Relaxed structures: Mo3WN4

A uniaxial stress strained Mo3WN4 along [11-20]. Positive strain is tensile. The atoms and the rest of the lattice relaxed, so that the only stress is the imposed one.

Mo3WN4 (P-6m2), relaxed in r2SCAN:
{"group": "P-6m2", "cell": {"a": 5.719, "c": 2.857}, "sites": [["Mo", "3j", 0.1625, 0.3251, 0], ["N", "1b", 0, 0, 0.5], ["N", "3k", 0.5023, 0.0046, 0.5], ["W", "1e", "2/3", "1/3", 0]]}

Mo3WN4 (P-6m2), relaxed in HSE06:
{"group": "P-6m2", "cell": {"a": 5.678, "c": 2.842}, "sites": [["Mo", "3j", 0.1603, 0.3205, 0], ["N", "1b", 0, 0, 0.5], ["N", "3k", 0.5015, 0.0029, 0.5], ["W", "1e", "2/3", "1/3", 0]]}

Mo3WN4 (P-6m2), -1.6% uniaxial strain along [11-20], relaxed in r2SCAN:
{"group": "Amm2", "cell": {"a": 2.87, "b": 5.627, "c": 9.934}, "sites": [["Mo", "2a", 0, 0, 0.9948], ["Mo", "4d", 0, 0.2445, 0.7519], ["N", "2b", 0.5, 0, 0.3363], ["N", "2b", 0.5, 0, 0.8329], ["N", "4e", 0.5, 0.2475, 0.5824], ["W", "2a", 0, 0, 0.5006]]}

Mo3WN4 (P-6m2), -1.6% uniaxial strain along [11-20], relaxed in PBEsol:
{"group": "Amm2", "cell": {"a": 2.851, "b": 5.598, "c": 9.884}, "sites": [["Mo", "2a", 0, 0, 0.9964], ["Mo", "4d", 0, 0.2464, 0.7512], ["N", "2b", 0.5, 0, 0.336], ["N", "2b", 0.5, 0, 0.8331], ["N", "4e", 0.5, 0.2477, 0.5825], ["W", "2a", 0, 0, 0.5003]]}

Mo3WN4 (P-6m2), -1.6% uniaxial strain along [11-20], relaxed in HSE06:
{"group": "Amm2", "cell": {"a": 2.853, "b": 5.588, "c": 9.867}, "sites": [["Mo", "2a", 0, 0, 0.9927], ["Mo", "4d", 0, 0.2416, 0.7533], ["N", "2b", 0.5, 0, 0.3354], ["N", "2b", 0.5, 0, 0.8331], ["N", "4e", 0.5, 0.2483, 0.5828], ["W", "2a", 0, 0, 0.5001]]}

Mo3WN4 (P-6m2), -0.8% uniaxial strain along [11-20], relaxed in r2SCAN:
{"group": "Amm2", "cell": {"a": 2.864, "b": 5.673, "c": 9.919}, "sites": [["Mo", "2a", 0, 0, 0.9953], ["Mo", "4d", 0, 0.2442, 0.752], ["N", "2b", 0.5, 0, 0.336], ["N", "2b", 0.5, 0, 0.8331], ["N", "4e", 0.5, 0.247, 0.5823], ["W", "2a", 0, 0, 0.5003]]}

Mo3WN4 (P-6m2), -0.8% uniaxial strain along [11-20], relaxed in PBEsol:
{"group": "Amm2", "cell": {"a": 2.845, "b": 5.644, "c": 9.869}, "sites": [["Mo", "2a", 0, 0, 0.9968], ["Mo", "4d", 0, 0.2461, 0.7513], ["N", "2b", 0.5, 0, 0.3357], ["N", "2b", 0.5, 0, 0.8332], ["N", "4e", 0.5, 0.2473, 0.5824], ["W", "2a", 0, 0, 0.5001]]}

Mo3WN4 (P-6m2), -0.8% uniaxial strain along [11-20], relaxed in HSE06:
{"group": "Amm2", "cell": {"a": 2.848, "b": 5.633, "c": 9.851}, "sites": [["Mo", "2a", 0, 0, 0.9931], ["Mo", "4d", 0, 0.241, 0.7533], ["N", "2b", 0.5, 0, 0.3351], ["N", "2b", 0.5, 0, 0.8332], ["N", "4e", 0.5, 0.2481, 0.5827], ["W", "2a", 0, 0, 0.5]]}

Mo3WN4 (P-6m2), +0.8% uniaxial strain along [11-20], relaxed in r2SCAN:
{"group": "Amm2", "cell": {"a": 2.851, "b": 5.764, "c": 9.891}, "sites": [["Mo", "2a", 0, 0, 0.0037], ["Mo", "4d", 0, 0.2433, 0.2479], ["N", "2b", 0.5, 0, 0.1664], ["N", "2b", 0.5, 0, 0.6648], ["N", "4e", 0.5, 0.2462, 0.4179], ["W", "2a", 0, 0, 0.5002]]}

Mo3WN4 (P-6m2), +0.8% uniaxial strain along [11-20], relaxed in PBEsol:
{"group": "Amm2", "cell": {"a": 2.833, "b": 5.735, "c": 9.839}, "sites": [["Mo", "2a", 0, 0, 0.0025], ["Mo", "4d", 0, 0.2454, 0.2485], ["N", "2b", 0.5, 0, 0.1665], ["N", "2b", 0.5, 0, 0.665], ["N", "4e", 0.5, 0.2466, 0.4178], ["W", "2a", 0, 0, 0.5001]]}

Mo3WN4 (P-6m2), +0.8% uniaxial strain along [11-20], relaxed in HSE06:
{"group": "Amm2", "cell": {"a": 2.836, "b": 5.724, "c": 9.821}, "sites": [["Mo", "2a", 0, 0, 0.0059], ["Mo", "4d", 0, 0.2398, 0.2468], ["N", "2b", 0.5, 0, 0.1665], ["N", "2b", 0.5, 0, 0.6655], ["N", "4e", 0.5, 0.2475, 0.4175], ["W", "2a", 0, 0, 0.5001]]}

Mo3WN4 (P-6m2), +1.6% uniaxial strain along [11-20], relaxed in r2SCAN:
{"group": "Amm2", "cell": {"a": 2.845, "b": 5.81, "c": 9.875}, "sites": [["Mo", "2a", 0, 0, 0.0032], ["Mo", "4d", 0, 0.2428, 0.2479], ["N", "2b", 0.5, 0, 0.1662], ["N", "2b", 0.5, 0, 0.6651], ["N", "4e", 0.5, 0.2457, 0.418], ["W", "2a", 0, 0, 0.5004]]}

Mo3WN4 (P-6m2), +1.6% uniaxial strain along [11-20], relaxed in PBEsol:
{"group": "Amm2", "cell": {"a": 2.827, "b": 5.78, "c": 9.824}, "sites": [["Mo", "2a", 0, 0, 0.0021], ["Mo", "4d", 0, 0.245, 0.2484], ["N", "2b", 0.5, 0, 0.1664], ["N", "2b", 0.5, 0, 0.6653], ["N", "4e", 0.5, 0.2462, 0.4179], ["W", "2a", 0, 0, 0.5003]]}

Mo3WN4 (P-6m2), +1.6% uniaxial strain along [11-20], relaxed in HSE06:
{"group": "Amm2", "cell": {"a": 2.831, "b": 5.769, "c": 9.804}, "sites": [["Mo", "2a", 0, 0, 0.0055], ["Mo", "4d", 0, 0.2391, 0.2467], ["N", "2b", 0.5, 0, 0.1664], ["N", "2b", 0.5, 0, 0.6659], ["N", "4e", 0.5, 0.2472, 0.4176], ["W", "2a", 0, 0, 0.5003]]}

Mo3WN4 (P-6m2), +1.6% uniaxial strain along [11-20], other dimensions held, relaxed in r2SCAN:
{"group": "Amm2", "cell": {"a": 2.857, "b": 5.81, "c": 9.905}, "sites": [["Mo", "2a", 0, 0, 0.0037], ["Mo", "4d", 0, 0.2425, 0.2477], ["N", "2b", 0.5, 0, 0.1663], ["N", "2b", 0.5, 0, 0.6649], ["N", "4e", 0.5, 0.2458, 0.418], ["W", "2a", 0, 0, 0.5004]]}

Mo3WN4 (P-6m2), +1.6% uniaxial strain along [11-20], other dimensions held, relaxed in PBEsol:
{"group": "Amm2", "cell": {"a": 2.839, "b": 5.78, "c": 9.854}, "sites": [["Mo", "2a", 0, 0, 0.0025], ["Mo", "4d", 0, 0.2447, 0.2483], ["N", "2b", 0.5, 0, 0.1664], ["N", "2b", 0.5, 0, 0.6651], ["N", "4e", 0.5, 0.2462, 0.4179], ["W", "2a", 0, 0, 0.5002]]}

Mo3WN4 (P-6m2), +1.6% uniaxial strain along [11-20], other dimensions held, relaxed in HSE06:
{"group": "Amm2", "cell": {"a": 2.842, "b": 5.769, "c": 9.835}, "sites": [["Mo", "2a", 0, 0, 0.0059], ["Mo", "4d", 0, 0.2388, 0.2467], ["N", "2b", 0.5, 0, 0.1665], ["N", "2b", 0.5, 0, 0.6656], ["N", "4e", 0.5, 0.2471, 0.4176], ["W", "2a", 0, 0, 0.5002]]}
